Relaxed structures: BaCaNb2O6

In BaCaNb2O6, a fraction x of the Ba atoms was replaced by Sr. Every composition used one cell of 20 atoms with 2 of these sites, and the atoms and the lattice relaxed.

SrCaNb2O6 (P4mm), relaxed in PBE (Quantum ESPRESSO):
{"group": "P4mm", "cell": {"a": 5.738, "c": 4.047}, "sites": [["Ca", "1a", 0, 0, 0.6899], ["Nb", "2c", 0, 0.5, 0.0643], ["O", "2c", 0, 0.5, 0.5615], ["O", "4d", 0.2494, 0.2494, 0.0531], ["Sr", "1b", 0.5, 0.5, 0.5661]]}
